Trigonal HfV2TiSi4 from first principles

This crystal was modelled from HfTa2TiSi4 (R3m; itself made from HfTa2VC4 by substitution) by replacing Ta by V.

How was it computed?
We optimised the atoms and lattice with plane-wave r2SCAN in VASP, keeping the symmetry. For comparison we relaxed it with PBEsol (VASP) and the machine-learned potential MACE-MPA-0.

Computing times, on virtual CPUs of a shared Intel Xeon server
Method | k-points | One run
r2SCAN (VASP) | 11×11×11 | 2.9 min on 6 CPUs
PBEsol (VASP) | 11×11×11 | 3.9 min on 2 CPUs
rSCAN (VASP) | 11×11×11 | 9.7 min on 2 CPUs
MACE-MPA-0 | n/a | under 1 s on 1 CPU
One run is the wall time to compute the 8-atom cell from scratch, at fixed geometry with those k-points, plus any analysis of its bands, orbitals and charges, which differs between methods.

The cell's proportions changed by 57% as it relaxed. A machine-learned potential finds that this structure, once disturbed, distorts and gains at least 226 meV per atom. The density of states is a broadened average over interpolated bands, and can be 20% or more from the value at the Fermi level itself.

Where are the atoms?
data_HfV2TiSi4
_symmetry_space_group_name_H-M 'R3m'
_symmetry_Int_Tables_number 160
_cell_length_a 4.027
_cell_length_b 4.027
_cell_length_c 25.653
_cell_angle_alpha 90
_cell_angle_beta 90
_cell_angle_gamma 120
loop_
_atom_site_label
_atom_site_fract_x
_atom_site_fract_y
_atom_site_fract_z
Si1 0 0 0.6064
Si2 0 0 0.864
Si3 0 0 0.3845
Si4 0 0 0.1439
Ti1 0 0 0.7588
Hf1 0 0 0.9969
V1 0 0 0.5032
V2 0 0 0.2423

What does the calculation predict?
Method | Formation energy (eV/atom) | Volume per atom (Å³) | Density of states at E_F (states/eV per atom)
r2SCAN | −0.326 | 15.01 | 0.69
PBEsol | −0.409 | 14.67 | 0.76
MACE-MPA-0 | −0.365 | 15.06 | n/a

It has no band gap in r2SCAN, and the states at the Fermi level are mainly V d.

What is known of its stability?
At 0 K, MACE-MPA-0 finds it unstable against strain.